Crystal record: Al2TeSe (Cm)

This crystal was built from In2TeSe (Cm; itself made from InSe by substitution) by replacing In by Al.

How was it computed?
PBE+D3(BJ): plane-wave DFT (VASP), gave the structure
HSE06@PBE: hybrid DFT (GPAW), at the PBE+D3(BJ) geometry
PET-OMat-S+D3(BJ): machine-learned potential, relaxed for itself

Computing times, on virtual CPUs of a shared server
Method | k-points | One run
PBE+D3(BJ) (VASP) | 6×3×6 | not given
r2SCAN+rVV10 (VASP) | 6×3×6 | not given
HSE06@PBE (GPAW) | 4×2×4 | 6.1 min on 4 CPUs
PET-OMat-S+D3(BJ) | n/a | under 1 s on 1 CPU
One run is the wall time to compute the 12-atom cell from scratch, at fixed geometry with those k-points, plus any analysis of its bands, orbitals and charges, which differs between methods.

Spin-orbit coupling is left out of the properties listed below, though the crystal holds Te.

Where are the atoms?
data_Al2TeSe
_symmetry_space_group_name_H-M 'Cm'
_symmetry_Int_Tables_number 8
_cell_length_a 20.201
_cell_length_b 3.905
_cell_length_c 8.676
_cell_angle_alpha 90
_cell_angle_beta 104.14
_cell_angle_gamma 90
loop_
_atom_site_label
_atom_site_fract_x
_atom_site_fract_y
_atom_site_fract_z
Se1 0.7882 0 0.1111
Se2 0.0594 0 0.5456
Se3 0.3981 0 0.546
Al1 0.9646 0 0.6791
Al2 0.9955 0 0.983
Al3 0.3028 0 0.6795
Al4 0.3281 0 0.9825
Al5 0.6282 0 0.6737
Al6 0.6665 0 0.9762
Te1 0.7275 0 0.5177
Te2 0.1266 0 0.138
Te3 0.4569 0 0.1483

What does the calculation predict?
Property | PBE+D3(BJ) | HSE06@PBE | PET-OMat-S+D3(BJ)
Band gap (eV) | 0.93 | 1.52 | n/a
Formation energy (eV/atom) | −0.450 | n/a | −0.449
Volume per atom (Å³) | 27.66 | n/a | 27.64
Bulk modulus (GPa) | n/a | n/a | 26

In PBE+D3(BJ) the gap is indirect; the valence edge is mainly Te p and Se p. Local-orbital optB88-vdW in the program SIESTA disagrees on the formation energy, giving −0.671 eV/atom.

What is known of its stability?
At 0 K, PET-OMat-S+D3(BJ) finds no imaginary vibration in a supercell of 24 atoms.